Relaxed structures: Mg2SiO4

In Mg2SiO4, one Si atom in 8 was replaced by C, Ag or Pb. All runs used one cell of 56 atoms, in which the atoms and the lattice relaxed.

Ag substituting for Si in Mg2SiO4 (Imma), 1 in 8, spin-polarized, relaxed in HSE06:
56
Lattice="-2.8715 5.7588 -4.1585 2.8711 -5.7726 -4.1778 -8.6283 -5.7661 4.1579" pbc="T T T"
O 0.002 -0.263 -6.468
Mg -1.484 -1.532 -6.299
O -2.882 -2.904 -5.966
Mg -2.955 2.899 -4.462
Mg -2.893 -5.76 -4.164
O -4.416 1.403 -4.234
O -7.123 -4.365 -4.088
O -1.373 -4.36 -4.109
O 1.37 -4.372 -4.1
O -4.383 -4.347 -4.095
O -4.384 -1.425 -4.106
O -1.372 -1.381 -4.123
Mg -2.934 -0.013 -4.131
O -1.656 1.501 -3.983
Mg -2.878 -2.889 -3.926
Si -5.751 -4.386 -3.19
Si -0.004 -4.387 -3.207
Si -5.754 -1.395 -3.201
Si 0.003 -1.375 -3.226
O -5.742 -2.884 -2.379
O -0.009 -2.878 -2.413
O -2.887 2.803 -2.366
Mg -7.145 -7.319 -2.177
O -0.001 -0.127 -2.151
Mg -4.32 -7.235 -2.104
Mg -1.445 -7.217 -2.076
O -5.761 -5.637 -2.125
O 0.007 -5.629 -2.128
O -5.751 -0.142 -2.134
Mg -4.334 1.423 -2.09
Mg -7.187 1.478 -2.081
O -2.881 -5.644 -2.047
O -8.58 -2.678 -1.966
O -2.91 -0.149 -2.016
O -8.593 -0.046 -1.995
Mg -1.45 1.418 -1.995
O -5.746 -8.676 -1.794
O -2.904 -2.893 -1.811
Ag -8.621 -4.531 -1.017
Si -2.892 -4.39 -0.986
Si -2.903 -1.407 -0.979
Si -8.596 -1.347 -0.988
Mg -5.688 -2.833 -0.259
O -4.227 -4.341 -0.059
O -9.972 -1.443 -0.108
O -1.532 -1.447 -0.101
Mg 0.023 -0.05 -0.072
O -4.228 -7.169 0.029
O -7.272 -7.132 0.017
Mg -5.701 -5.772 0.026
O -7.249 -1.389 -0.043
O -4.245 -1.406 -0.044
Mg -5.752 -8.643 0.218
O -6.984 -4.257 0.156
O -5.732 -2.849 1.829
Mg -7.152 -4.281 2.158

Ag substituting for Si in Mg2SiO4 (Imma), 1 in 8, spin-polarized, relaxed in PBEsol:
56
Lattice="-2.8738 5.7749 -4.1498 2.8729 -5.7991 -4.183 -8.6381 -5.784 4.1485" pbc="T T T"
O -0.008 -0.265 -6.455
Mg -1.485 -1.552 -6.298
O -2.891 -2.927 -5.971
Mg -2.932 2.897 -4.449
Mg -2.894 -5.786 -4.168
O -4.407 1.402 -4.222
O -7.143 -4.388 -4.093
O -4.388 -4.369 -4.103
O -1.379 -4.385 -4.119
O 1.379 -4.398 -4.112
O -4.385 -1.436 -4.112
O -1.385 -1.414 -4.126
Mg -2.917 -0.02 -4.144
O -1.622 1.485 -4.026
Mg -2.881 -2.907 -3.923
Si -5.763 -4.409 -3.191
Si -0.001 -4.414 -3.211
Si -5.762 -1.402 -3.202
Si 0.001 -1.387 -3.229
O -5.75 -2.9 -2.374
O -0.004 -2.899 -2.406
O -2.896 2.819 -2.341
Mg -7.164 -7.347 -2.169
Mg -4.331 -7.258 -2.105
Mg -1.443 -7.242 -2.087
O -5.771 -5.668 -2.12
O -2.885 -5.671 -2.054
O 0.001 -5.672 -2.135
O -5.76 -0.142 -2.127
O 0.001 -0.132 -2.149
Mg -4.337 1.423 -2.087
Mg -7.192 1.48 -2.078
O -8.586 -2.663 -1.968
O -2.909 -0.145 -2.028
O -8.605 -0.034 -1.994
Mg -1.449 1.424 -2.026
O -5.755 -8.713 -1.814
O -2.907 -2.907 -1.821
Ag -8.62 -4.546 -1.032
Si -2.892 -4.409 -0.987
Si -2.903 -1.411 -0.983
Si -8.607 -1.341 -0.976
Mg -5.703 -2.845 -0.266
O -4.238 -4.356 -0.055
O -1.525 -1.459 -0.1
O -9.99 -1.446 -0.09
Mg 0.013 -0.052 -0.073
O -7.27 -7.173 0.003
O -4.245 -7.196 0.017
Mg -5.724 -5.788 0.019
O -7.25 -1.388 -0.029
O -4.255 -1.413 -0.044
O -7.008 -4.265 0.138
Mg -5.766 -8.682 0.21
O -5.74 -2.853 1.839
Mg -7.169 -4.295 2.138

Ag substituting for Si in Mg2SiO4 (Imma), 1 in 8, spin-polarized, relaxed in r2SCAN:
56
Lattice="-2.8693 5.7631 -4.1446 2.8678 -5.7852 -4.1744 -8.6238 -5.7725 4.1425" pbc="T T T"
O -0.007 -0.279 -6.455
Mg -1.486 -1.546 -6.289
O -2.886 -2.918 -5.964
Mg -2.933 2.893 -4.44
Mg -2.89 -5.772 -4.159
O -4.405 1.4 -4.222
O -7.128 -4.376 -4.082
O -4.384 -4.358 -4.091
O -1.375 -4.372 -4.106
O 1.372 -4.385 -4.099
O -4.382 -1.432 -4.101
O -1.377 -1.403 -4.116
Mg -2.919 -0.019 -4.133
O -1.632 1.484 -4.004
Mg -2.877 -2.899 -3.922
Si -5.754 -4.395 -3.185
Si -0.003 -4.399 -3.203
Si -5.753 -1.4 -3.195
Si 0.001 -1.384 -3.22
O -5.742 -2.892 -2.371
O -0.005 -2.89 -2.404
O -2.891 2.81 -2.339
Mg -7.149 -7.331 -2.169
Mg -4.324 -7.242 -2.102
Mg -1.442 -7.226 -2.08
O 0.003 -5.651 -2.132
O -5.764 -5.649 -2.12
O -5.75 -0.144 -2.127
O 0 -0.132 -2.148
Mg -4.331 1.419 -2.084
Mg -7.181 1.477 -2.074
O -2.881 -5.655 -2.047
O -8.572 -2.658 -1.973
O -2.906 -0.148 -2.019
O -8.59 -0.038 -1.988
Mg -1.446 1.421 -2.014
O -5.746 -8.691 -1.811
O -2.904 -2.9 -1.816
Ag -8.606 -4.54 -1.033
Si -2.888 -4.396 -0.987
Si -2.899 -1.411 -0.983
Si -8.592 -1.343 -0.98
Mg -5.689 -2.838 -0.26
O -4.225 -4.346 -0.057
O -1.528 -1.456 -0.105
O -9.969 -1.446 -0.1
Mg 0.014 -0.054 -0.075
O -7.265 -7.151 0.008
O -4.232 -7.18 0.022
Mg -5.707 -5.776 0.021
O -7.242 -1.388 -0.037
O -4.244 -1.41 -0.047
O -6.986 -4.258 0.148
Mg -5.756 -8.66 0.204
O -5.73 -2.848 1.838
Mg -7.155 -4.286 2.141

Ag substituting for Si in Mg2SiO4 (Imma), 1 in 8, spin-polarized, relaxed in r2SCAN+rVV10:
56
Lattice="-2.8637 5.7514 -4.1302 2.8636 -5.7745 -4.1624 -8.6077 -5.7597 4.1299" pbc="T T T"
O -0.005 -0.278 -6.433
Mg -1.481 -1.544 -6.267
O -2.881 -2.913 -5.948
Mg -2.928 2.889 -4.422
O -4.397 1.398 -4.202
Mg -2.883 -5.761 -4.147
O -7.115 -4.368 -4.067
O -1.37 -4.364 -4.099
O 1.375 -4.376 -4.087
O -4.373 -4.349 -4.078
O -4.372 -1.43 -4.088
O -1.376 -1.401 -4.104
Mg -2.913 -0.019 -4.121
O -1.63 1.482 -3.997
Mg -2.87 -2.894 -3.91
Si -5.742 -4.387 -3.17
Si 0 -4.392 -3.193
Si -5.742 -1.397 -3.182
Si 0.002 -1.382 -3.211
O -5.73 -2.886 -2.356
O -0.004 -2.884 -2.392
O -2.886 2.808 -2.324
Mg -7.134 -7.317 -2.16
Mg -4.314 -7.229 -2.095
Mg -1.438 -7.212 -2.075
O -5.752 -5.644 -2.109
O 0.003 -5.643 -2.123
O -5.74 -0.141 -2.116
O 0.001 -0.127 -2.141
Mg -4.323 1.419 -2.076
Mg -7.168 1.473 -2.066
O -2.874 -5.647 -2.043
O -8.556 -2.656 -1.966
O -2.899 -0.143 -2.015
O -8.574 -0.038 -1.983
Mg -1.444 1.42 -2.01
O -5.733 -8.676 -1.811
O -2.897 -2.894 -1.816
Ag -8.59 -4.531 -1.029
Si -2.883 -4.388 -0.984
Si -2.893 -1.406 -0.981
Si -8.576 -1.34 -0.975
Mg -5.678 -2.831 -0.257
O -4.221 -4.337 -0.058
O -1.522 -1.451 -0.103
O -9.953 -1.443 -0.097
Mg 0.014 -0.052 -0.076
O -4.226 -7.167 0.02
O -7.248 -7.137 0.005
Mg -5.697 -5.765 0.02
O -7.226 -1.385 -0.033
O -4.237 -1.406 -0.045
O -6.972 -4.248 0.144
Mg -5.744 -8.644 0.201
O -5.72 -2.843 1.836
Mg -7.142 -4.279 2.133

Pb substituting for Si in Mg2SiO4 (Imma), 1 in 8, relaxed in HSE06:
56
Lattice="-2.8716 5.7759 -4.1397 2.871 -5.8071 -4.1824 -8.6366 -5.7874 4.1389" pbc="T T T"
O -0.008 -0.254 -6.453
Mg -1.463 -1.585 -6.281
O -2.889 -2.931 -5.954
Mg -2.951 2.864 -4.376
Mg -2.891 -5.805 -4.173
O -4.415 1.387 -4.213
O -7.141 -4.384 -4.083
O -4.385 -4.381 -4.093
O -1.379 -4.398 -4.107
O 1.375 -4.394 -4.101
O -4.388 -1.449 -4.087
O -1.372 -1.422 -4.106
Mg -2.941 -0.047 -4.124
O -1.631 1.416 -4.061
Mg -2.879 -2.921 -3.92
Si -5.755 -4.408 -3.197
Si -0.008 -4.424 -3.213
Si -5.761 -1.412 -3.189
Si 0.001 -1.417 -3.207
O -5.755 -2.911 -2.373
O 0.001 -2.918 -2.399
O -2.912 2.827 -2.317
Mg -7.19 -7.378 -2.185
O 0 -0.136 -2.168
Mg -4.321 -7.257 -2.113
Mg -1.444 -7.252 -2.076
O -5.783 -5.666 -2.137
O 0.009 -5.677 -2.146
O -5.761 -0.153 -2.128
Mg -4.332 1.435 -2.071
Mg -7.191 1.507 -2.064
O -2.888 -5.662 -2.048
O -8.598 -2.655 -1.987
O -2.907 -0.153 -2.013
O -8.602 -0.013 -1.991
Mg -1.483 1.439 -2.036
O -5.758 -8.721 -1.848
O -2.902 -2.91 -1.809
Pb -8.613 -4.518 -1.032
Si -2.892 -4.408 -0.985
Si -2.898 -1.419 -0.98
Si -8.608 -1.317 -0.999
Mg -5.683 -2.86 -0.213
O -4.229 -4.36 -0.057
O -9.982 -1.457 -0.116
O -1.523 -1.462 -0.107
O -7.263 -1.402 -0.055
Mg 0.009 -0.056 -0.094
O -7.286 -7.17 -0.001
O -4.239 -7.202 0.018
Mg -5.691 -5.798 0.02
O -4.244 -1.416 -0.048
O -6.984 -4.32 0.102
Mg -5.768 -8.666 0.159
O -5.726 -2.816 1.848
Mg -7.137 -4.261 2.118

Pb substituting for Si in Mg2SiO4 (Imma), 1 in 8, relaxed in PBEsol:
56
Lattice="-2.8786 5.7907 -4.1465 2.8767 -5.8235 -4.1905 -8.6556 -5.8025 4.1438" pbc="T T T"
O -0.01 -0.275 -6.475
Mg -1.472 -1.593 -6.293
O -2.898 -2.942 -5.964
Mg -2.959 2.877 -4.394
Mg -2.899 -5.82 -4.182
O -4.421 1.39 -4.218
O -7.162 -4.399 -4.092
O -4.394 -4.394 -4.105
O -1.387 -4.41 -4.119
O 1.383 -4.407 -4.109
O -4.395 -1.455 -4.098
O -1.38 -1.427 -4.119
Mg -2.946 -0.047 -4.134
O -1.644 1.429 -4.057
Mg -2.886 -2.93 -3.922
Si -5.769 -4.425 -3.2
Si -0.009 -4.441 -3.218
Si -5.776 -1.413 -3.196
Si 0.001 -1.418 -3.214
O -5.769 -2.919 -2.37
O 0.004 -2.927 -2.396
O -2.918 2.832 -2.323
Mg -7.203 -7.401 -2.191
O 0.002 -0.128 -2.17
Mg -4.331 -7.28 -2.119
Mg -1.449 -7.273 -2.082
O -5.797 -5.692 -2.136
O -2.895 -5.685 -2.059
O 0.009 -5.699 -2.144
O -5.775 -0.149 -2.126
Mg -4.343 1.437 -2.077
Mg -7.208 1.51 -2.07
O -8.614 -2.652 -2.004
O -2.914 -0.147 -2.023
O -8.622 -0.007 -2.001
Mg -1.484 1.441 -2.036
O -5.77 -8.747 -1.853
O -2.912 -2.919 -1.818
Pb -8.631 -4.535 -1.036
Si -2.898 -4.426 -0.989
Si -2.906 -1.418 -0.983
Si -8.627 -1.316 -1.001
Mg -5.695 -2.864 -0.224
O -4.242 -4.372 -0.056
O -10.008 -1.461 -0.115
O -1.523 -1.462 -0.105
Mg 0.01 -0.054 -0.097
O -7.298 -7.19 -0.01
O -4.252 -7.223 0.01
Mg -5.706 -5.816 0.017
O -7.275 -1.404 -0.05
O -4.257 -1.417 -0.044
O -6.99 -4.325 0.111
Mg -5.781 -8.692 0.158
O -5.739 -2.827 1.849
Mg -7.155 -4.274 2.123
